Relaxed structures: In2NAs

Biaxial strain was applied to In2NAs in the (10-10) plane. Positive strain is tensile. Indices refer to the conventional cell of the ordered crystal (P3m1). The atoms and the rest of the lattice relaxed, so that the only stress is the imposed one.

In2NAs (P3m1), -0.5% biaxial strain in the (10-10) plane, relaxed in PBEsol (VASP):
{"group": "Cm", "cell": {"a": 6.727, "b": 3.845, "c": 6.545, "beta": 90.1}, "sites": [["As", "2a", 0.1647, 0.5, 0.866], ["In", "2a", 0.1673, 0.5, 0.462], ["In", "2a", 0.3336, 0, 0.0512], ["N", "2a", 0.3344, 0, 0.3808]]}

In2NAs (P3m1), -1% biaxial strain in the (10-10) plane, relaxed in PBEsol (VASP):
{"group": "Cm", "cell": {"a": 6.763, "b": 3.825, "c": 6.512, "beta": 90.26}, "sites": [["As", "2a", 0.1622, 0.5, 0.8661], ["In", "2a", 0.1683, 0.5, 0.4617], ["In", "2a", 0.3337, 0, 0.0508], ["N", "2a", 0.3358, 0, 0.3815]]}

In2NAs (P3m1), -1.5% biaxial strain in the (10-10) plane, relaxed in PBEsol (VASP):
{"group": "Cm", "cell": {"a": 6.802, "b": 3.806, "c": 6.479, "beta": 90.44}, "sites": [["As", "2a", 0.1596, 0.5, 0.8662], ["In", "2a", 0.1695, 0.5, 0.4613], ["In", "2a", 0.3336, 0, 0.0504], ["N", "2a", 0.3373, 0, 0.3822]]}

In2NAs (P3m1), -1.5% biaxial strain in the (10-10) plane, other dimensions held, relaxed in PBEsol (VASP):
{"group": "Cm", "cell": {"a": 6.693, "b": 3.806, "c": 6.479, "beta": 90.0}, "sites": [["As", "2a", 0.1642, 0.5, 0.8649], ["In", "2a", 0.1671, 0.5, 0.4617], ["In", "2a", 0.3339, 0, 0.0512], ["N", "2a", 0.3348, 0, 0.3822]]}
